Computed properties of Ca2Pt6Si (C2/m)

The starting structure is a calculated one from the Alexandria database (agm005751499).

PBEsol: plane-wave DFT, gave the structure
HSE06: hybrid DFT, at the PBEsol geometry
PET-OMat-S: machine-learned potential, relaxed for itself
r2SCAN: meta-GGA DFT, relaxed for itself

Computing times, on virtual CPUs of a shared Intel Xeon server
Method | k-points | One run
PBEsol | 7×7×6 | 79 s on 1 CPU
r2SCAN | 7×7×6 | 2 min on 1 CPU
HSE06 | 7×7×6 | 2 min on 8 CPUs
HISS | 7×7×6 | 2.1 min on 8 CPUs
PET-OMat-S | n/a | under 1 s on 1 CPU
One run is the wall time to compute the 9-atom cell from scratch, at fixed geometry with those k-points, plus any analysis of its bands, orbitals and charges, which differs between methods.

HSE06 tends to make a metal's bands too wide and its moments too large, so a GGA is often nearer to measurement. The density of states is a broadened average over interpolated bands, and can be 20% or more from the value at the Fermi level itself.

Property | PBEsol | HSE06 | PET-OMat-S | r2SCAN
Formation energy (eV/atom) | −0.815 | n/a | −0.833 | −0.907
Volume per atom (Å³) | 17.30 | n/a | 18.03 | 17.62
Bulk modulus (GPa) | 165 | n/a | 140 | n/a
Density of states at E_F (states/eV per atom) | 0.35 | 0.26 | n/a | 0.32
Shear modulus (GPa) | 60 | n/a | 46 | n/a
Debye temperature from elasticity (K) | 271 | n/a | 238 | n/a
Highest phonon at Γ (cm⁻¹) | 419 | n/a | 402 | n/a

It has no band gap in PBEsol, and the states at the Fermi level are mainly Pt d. It has none in HSE06 or HISS either.

At 0 K, PBEsol finds no imaginary vibration at the zone centre.

The crystal is monoclinic (C2/m). Its primitive cell in extended XYZ format, in Å:
9
Lattice="4.7716 -2.7654 0.0049 4.7716 2.7654 0.0049 -1.5204 0 5.8972" pbc="T T T"
Si 0 0 0
Ca 3.18 0 0.845
Ca 4.842 0 5.062
Pt 0.06 0 4.089
Pt 7.963 0 1.818
Pt 5.596 -1.35 1.814
Pt 2.427 1.35 4.092
Pt 2.427 -1.35 4.092
Pt 5.596 1.35 1.814